Zr2Ir3Ni3 (Pmmm)

This crystal was modelled from Hf2Ir3Ni3 (Pmmm) by replacing Hf by Zr.

Structure relaxed by r2SCAN in the program VASP. Relaxed separately: the machine-learned potential MACE-MPA-0.

Computing times, on virtual CPUs of a shared Intel Xeon server
Method | k-points | One run
r2SCAN (VASP) | 9×9×5 | not given
r2SCAN (GPAW) | 9×9×5 | 5.4 min on 8 CPUs
MACE-MPA-0 | n/a | under 1 s on 1 CPU
PBEsol+DMFT (w2dynamics) | 10×10×4 | not given
One run is the wall time to compute the 8-atom cell from scratch, at fixed geometry with those k-points, plus any analysis of its bands, orbitals and charges, which differs between methods. DMFT's k-points and times are for primitive cells, which can have fewer atoms, and one run covers its bands and all the iterations of its loop.

The properties listed below are for a state with no moment on Ni. The density of states is a broadened average over interpolated bands, and can be 20% or more from the value at the Fermi level itself. The k-mesh alone can make changes of about 3% in the density of states, so its trend here is hardly resolved.

The crystal is orthorhombic (Pmmm). Its primitive cell in JSON:
{"lattice_angstrom": [[0.0, -3.8661, 0.0], [0.0, 0.0, 3.8882], [-7.6285, 0.0, 0.0]], "species": ["Ni", "Ni", "Ni", "Zr", "Zr", "Ir", "Ir", "Ir"], "fractional": [[0.5, 0.0, 0.0], [0.5, 0.5, 0.2491], [0.5, 0.5, 0.7509], [0.0, 0.0, 0.2459], [0.0, 0.0, 0.7541], [0.5, 0.0, 0.5], [0.0, 0.5, 0.0], [0.0, 0.5, 0.5]]}

Property | r2SCAN | MACE-MPA-0
Formation energy (eV/atom) | −0.617 | −0.577
Volume per atom (Å³) | 14.33 | 14.72
Bulk modulus (GPa) | n/a | 216
Density of states within 0.4 eV of E_F (states/eV per atom) | 0.76 | n/a

It has no band gap in r2SCAN, and the states at the Fermi level are mainly Ni d and Ir d. Dynamical mean-field theory (PBEsol+DMFT in w2dynamics; U = 8.5 eV and J = 0.93 eV on Ni d) describes the paramagnet at 600 K. Such results depend on U and J. The paramagnet is a Fermi liquid. It has a mass enhancement of 1.3 and no large unscreened d moment.

At 0 K, MACE-MPA-0 finds no imaginary vibration in a supercell of 32 atoms.